Relaxed structures: LaIrSi3

In LaIrSi3, one Ir atom in 5 was replaced by Pd, Ag or Pt. All runs used one cell of 25 atoms, in which the atoms and the lattice relaxed.

Pd substituting for Ir in LaIrSi3 (I4mm), 1 in 5, relaxed in r2SCAN:
{"group": "I4", "cell": {"a": 9.619, "c": 9.826}, "sites": [["Ir", "8c", 0.1, 0.2998, 0.4461], ["La", "2a", 0, 0, 0.6008], ["La", "8c", 0.0996, 0.2998, 0.0999], ["Pd", "2a", 0, 0, 0.9453], ["Si", "2a", 0, 0, 0.1956], ["Si", "4b", 0, 0.5, 0.3381], ["Si", "8c", 0.0994, 0.3007, 0.6888], ["Si", "8c", 0.0997, 0.8002, 0.3386], ["Si", "8c", 0.1024, 0.7968, 0.8351]]}

Pd substituting for Ir in LaIrSi3 (I4mm), 1 in 5, relaxed in PBEsol:
{"group": "I4", "cell": {"a": 9.546, "c": 9.762}, "sites": [["Ir", "8c", 0.1002, 0.2999, 0.4467], ["La", "2a", 0, 0, 0.6005], ["La", "8c", 0.0997, 0.3001, 0.0999], ["Pd", "2a", 0, 0, 0.9464], ["Si", "2a", 0, 0, 0.1944], ["Si", "4b", 0, 0.5, 0.3378], ["Si", "8c", 0.0996, 0.3007, 0.6891], ["Si", "8c", 0.0997, 0.8, 0.338], ["Si", "8c", 0.1019, 0.7976, 0.8352]]}

Ag substituting for Ir in LaIrSi3 (I4mm), 1 in 5, relaxed in r2SCAN:
{"group": "I4", "cell": {"a": 9.677, "c": 9.813}, "sites": [["Ag", "2a", 0, 0, 0.9485], ["Ir", "8c", 0.0985, 0.2995, 0.4462], ["La", "2a", 0, 0, 0.6009], ["La", "8c", 0.098, 0.2997, 0.0985], ["Si", "2a", 0, 0, 0.2054], ["Si", "4b", 0, 0.5, 0.3387], ["Si", "8c", 0.0989, 0.301, 0.6896], ["Si", "8c", 0.1008, 0.7992, 0.3398], ["Si", "8c", 0.1068, 0.7909, 0.8309]]}

Ag substituting for Ir in LaIrSi3 (I4mm), 1 in 5, relaxed in PBEsol:
{"group": "I4", "cell": {"a": 9.598, "c": 9.749}, "sites": [["Ag", "2a", 0, 0, 0.9497], ["Ir", "8c", 0.0991, 0.2996, 0.4467], ["La", "2a", 0, 0, 0.6007], ["La", "8c", 0.0984, 0.3, 0.0988], ["Si", "2a", 0, 0, 0.2038], ["Si", "4b", 0, 0.5, 0.3384], ["Si", "8c", 0.0992, 0.301, 0.6896], ["Si", "8c", 0.1008, 0.7987, 0.3391], ["Si", "8c", 0.1053, 0.7924, 0.8312]]}

Pt substituting for Ir in LaIrSi3 (I4mm), 1 in 5, relaxed in r2SCAN:
{"group": "I4", "cell": {"a": 9.62, "c": 9.824}, "sites": [["Ir", "8c", 0.0997, 0.2997, 0.4461], ["La", "2a", 0, 0, 0.6008], ["La", "8c", 0.0994, 0.3001, 0.1003], ["Pt", "2a", 0, 0, 0.9448], ["Si", "2a", 0, 0, 0.1929], ["Si", "4b", 0, 0.5, 0.3382], ["Si", "8c", 0.0996, 0.3002, 0.689], ["Si", "8c", 0.0999, 0.8003, 0.3382], ["Si", "8c", 0.1022, 0.7967, 0.8358]]}

Pt substituting for Ir in LaIrSi3 (I4mm), 1 in 5, relaxed in PBEsol:
{"group": "I4", "cell": {"a": 9.549, "c": 9.762}, "sites": [["Ir", "8c", 0.0997, 0.2997, 0.4467], ["La", "2a", 0, 0, 0.6006], ["La", "8c", 0.0995, 0.3003, 0.1002], ["Pt", "2a", 0, 0, 0.9459], ["Si", "2a", 0, 0, 0.1926], ["Si", "4b", 0, 0.5, 0.3378], ["Si", "8c", 0.0997, 0.3002, 0.6892], ["Si", "8c", 0.1, 0.8, 0.3377], ["Si", "8c", 0.1019, 0.7971, 0.8356]]}
